Relaxed structures: GaS

Sheets with different numbers of layers were taken from layered GaS, stacked as in the bulk. Each sheet stands free in vacuum, and its atoms and in-plane lattice relaxed.

GaS (C2/m), relaxed in r2SCAN+D3(BJ):
{"group": "C2/m", "cell": {"a": 16.003, "b": 3.579, "c": 9.395, "beta": 104.08}, "sites": [["Ga", "4i", 0.0685, 0, 0.0905], ["Ga", "4i", 0.1369, 0.5, 0.4283], ["Ga", "4i", 0.2496, 0.5, 0.2994], ["S", "4i", 0.0475, 0, 0.3319], ["S", "4i", 0.1554, 0.5, 0.6812], ["S", "4i", 0.1581, 0.5, 0.0642]]}

GaS (C2/m), relaxed in rVV10:
{"group": "C2/m", "cell": {"a": 15.964, "b": 3.653, "c": 9.435, "beta": 102.24}, "sites": [["Ga", "4i", 0.0688, 0, 0.0894], ["Ga", "4i", 0.1346, 0.5, 0.4297], ["Ga", "4i", 0.2494, 0, 0.7036], ["S", "4i", 0.0446, 0, 0.3346], ["S", "4i", 0.1527, 0.5, 0.6855], ["S", "4i", 0.1603, 0.5, 0.0602]]}

A sheet of GaS (C2/m), 1 layer, relaxed in r2SCAN+D3(BJ):
12
Lattice="10.851 -0.0117 0 -0.5872 3.5331 0 0 0 18.0904" pbc="T T F"
S 4.909 0.816 6.525
S 1.423 2.052 7.324
S 7.761 3.105 7.433
Ga 3.696 2.43 7.689
Ga 6.688 1.112 7.995
Ga 1.149 0.191 8.721
Ga 9.115 3.33 9.369
Ga 3.576 2.41 10.095
Ga 6.568 1.092 10.401
S 2.503 0.416 10.658
S 8.841 1.47 10.767
S 5.355 2.705 11.565

A sheet of GaS (C2/m), 1 layer, relaxed in rVV10:
12
Lattice="11.054 -0.0117 0 -0.5982 3.5987 0 0 0 18.0904" pbc="T T F"
S 4.998 0.831 6.492
S 1.44 2.088 7.284
S 7.917 3.165 7.396
Ga 3.755 2.473 7.673
Ga 6.826 1.135 7.968
Ga 1.166 0.194 8.71
Ga 9.29 3.393 9.38
Ga 3.63 2.452 10.122
Ga 6.701 1.114 10.417
S 2.539 0.422 10.695
S 9.016 1.499 10.806
S 5.458 2.756 11.598

A sheet of GaS (C2/m), 2 layers, relaxed in r2SCAN+D3(BJ):
24
Lattice="10.879 -0.0078 0 -0.5875 3.5344 0 0 0 24.787" pbc="T T F"
S 4.923 0.818 6.484
S 1.427 2.053 7.294
S 7.783 3.11 7.394
Ga 3.707 2.432 7.647
Ga 6.705 1.115 7.953
Ga 1.153 0.192 8.691
Ga 9.14 3.335 9.33
Ga 3.594 2.413 10.05
Ga 6.581 1.094 10.357
S 2.525 0.42 10.613
S 8.851 1.471 10.721
S 5.369 2.708 11.513
S 0.447 1.89 13.274
S 7.844 3.12 14.066
S 3.879 0.645 14.174
Ga 10.114 3.497 14.43
Ga 2.222 2.185 14.737
Ga 7.555 1.256 15.457
Ga 5.25 0.873 16.096
Ga 9.99 3.476 16.834
Ga 2.109 2.167 17.14
S 8.912 1.481 17.393
S 4.389 2.546 17.493
S 1.481 0.246 18.303

A sheet of GaS (C2/m), 2 layers, relaxed in rVV10:
24
Lattice="11.0928 -0.0075 0 -0.5989 3.6031 0 0 0 24.787" pbc="T T F"
S 5.016 0.834 6.475
S 1.447 2.092 7.277
S 7.945 3.172 7.379
Ga 3.769 2.478 7.653
Ga 6.85 1.139 7.95
Ga 1.172 0.195 8.702
Ga 9.325 3.401 9.359
Ga 3.653 2.458 10.101
Ga 6.722 1.117 10.398
S 2.563 0.426 10.673
S 9.036 1.502 10.782
S 5.478 2.762 11.574
S 0.453 1.927 13.213
S 7.988 3.179 14.005
S 3.966 0.659 14.114
Ga 10.302 3.564 14.389
Ga 2.278 2.23 14.686
Ga 7.699 1.28 15.428
Ga 5.358 0.891 16.085
Ga 10.173 3.542 16.837
Ga 2.161 2.211 17.134
S 9.079 1.509 17.408
S 4.483 2.596 17.51
S 1.513 0.252 18.312

A sheet of GaS (C2/m), 3 layers, relaxed in r2SCAN+D3(BJ):
36
Lattice="10.8918 -0.0064 0 -0.5877 3.5358 0 0 0 31.4837" pbc="T T F"
S 4.93 0.819 6.471
S 1.432 2.055 7.282
S 7.793 3.112 7.38
Ga 3.713 2.434 7.633
Ga 6.715 1.116 7.938
Ga 1.157 0.192 8.679
Ga 9.152 3.338 9.315
Ga 3.601 2.415 10.037
Ga 6.59 1.095 10.342
S 2.531 0.421 10.599
S 8.862 1.473 10.706
S 5.377 2.711 11.498
S 0.449 1.891 13.231
S 7.851 3.122 14.033
S 3.885 0.646 14.137
Ga 10.127 3.5 14.386
Ga 2.224 2.186 14.696
Ga 7.566 1.258 15.425
Ga 5.257 0.874 16.058
Ga 10.011 3.481 16.788
Ga 2.108 2.167 17.098
S 8.937 1.486 17.346
S 4.384 2.545 17.451
S 1.482 0.246 18.252
S 6.857 2.957 19.986
S 3.961 0.658 20.778
S 10.291 1.711 20.884
Ga 6.233 1.036 21.142
Ga 8.634 3.252 21.447
Ga 3.083 2.329 22.169
Ga 0.774 1.945 22.804
Ga 6.107 1.015 23.546
Ga 8.521 3.233 23.85
S 4.442 2.555 24.104
S 0.499 0.083 24.201
S 7.892 1.312 25.013

A sheet of GaS (C2/m), 3 layers, relaxed in rVV10:
36
Lattice="11.1108 -0.0055 0 -0.5992 3.605 0 0 0 31.4837" pbc="T T F"
S 5.029 0.836 6.486
S 1.457 2.095 7.29
S 7.962 3.176 7.388
Ga 3.781 2.481 7.664
Ga 6.867 1.141 7.958
Ga 1.18 0.196 8.714
Ga 9.345 3.406 9.366
Ga 3.666 2.462 10.111
Ga 6.738 1.12 10.406
S 2.576 0.428 10.682
S 9.053 1.505 10.787
S 5.493 2.765 11.581
S 0.455 1.928 13.195
S 8.001 3.182 13.995
S 3.973 0.66 14.1
Ga 10.32 3.568 14.367
Ga 2.281 2.231 14.669
Ga 7.713 1.282 15.416
Ga 5.367 0.892 16.067
Ga 10.2 3.548 16.814
Ga 2.161 2.212 17.116
S 9.107 1.514 17.383
S 4.48 2.597 17.489
S 1.515 0.252 18.289
S 6.988 3.014 19.903
S 4.027 0.669 20.696
S 10.504 1.746 20.801
Ga 6.343 1.054 21.077
Ga 8.816 3.318 21.373
Ga 3.136 2.374 22.117
Ga 0.79 1.984 22.77
Ga 6.213 1.033 23.526
Ga 8.7 3.298 23.82
S 4.52 2.604 24.096
S 0.512 0.085 24.194
S 8.051 1.338 24.998
